Crystal record: CoAgGa (P3m1)

This crystal was derived from CoAgAl (P3m1; itself made from Al by substitution) by replacing Al by Ga.

Method
VASP relaxed the cell in PBE, with PBE PAW potentials (Co, Ga_d, Ag), a 450 eV cutoff, Gaussian smearing of 0.1 eV. That geometry also served for r2SCAN (VASP). A copy was also relaxed with the machine-learned potential PET-OMat-S.

Computing times, on virtual CPUs of a shared server
Method | k-points | One run
PBE (VASP) | 15×15×6 | 2.3 min on 1 CPU
r2SCAN (VASP) | 15×15×6 | 4.4 min on 4 CPUs
PET-OMat-S | n/a | under 1 s on 1 CPU
One run is the wall time to compute the 3-atom cell from scratch, at fixed geometry with those k-points, plus any analysis of its bands, orbitals and charges, which differs between methods.

The density of states is a broadened average over interpolated bands, and can be 20% or more from the value at the Fermi level itself. The Fermi velocity is from interpolated bands, which at times puts it 10 to 20% too low. Bulk CoAgGa was computed with parallel spins. At its relaxed geometry under PBE, the lower of two antiparallel starts ends within 15 meV per magnetic atom, so the true order is left open.

Properties
Property | PBE | PET-OMat-S | r2SCAN
Formation energy (eV/atom) | 0.158 | 0.154 | n/a
Spin moment per atom (μB) | 0.38 | n/a | 0.53
Volume per atom (Å³) | 14.83 | 14.77 | n/a
Bulk modulus (GPa) | n/a | 105 | n/a
Density of states at E_F (states/eV per atom) | 0.87 | n/a | 0.43
Mean Fermi velocity (10⁵ m/s) | 2.7 | n/a | 5.0

It has no band gap in PBE, and the states at the Fermi level are mainly Co d.

Stability
At 0 K, PET-OMat-S finds it unstable, with imaginary vibration in a supercell of 12 atoms (down to 44i cm⁻¹). In PBE it is unstable against its elements.

Structure
data_CoAgGa
_symmetry_space_group_name_H-M 'P3m1'
_symmetry_Int_Tables_number 156
_cell_length_a 2.827
_cell_length_b 2.827
_cell_length_c 6.426
_cell_angle_alpha 90
_cell_angle_beta 90
_cell_angle_gamma 120
loop_
_atom_site_label
_atom_site_fract_x
_atom_site_fract_y
_atom_site_fract_z
Ga1 0 0 0.9732
Co1 0.3333 0.6667 0.686
Ag1 0.6667 0.3333 0.3407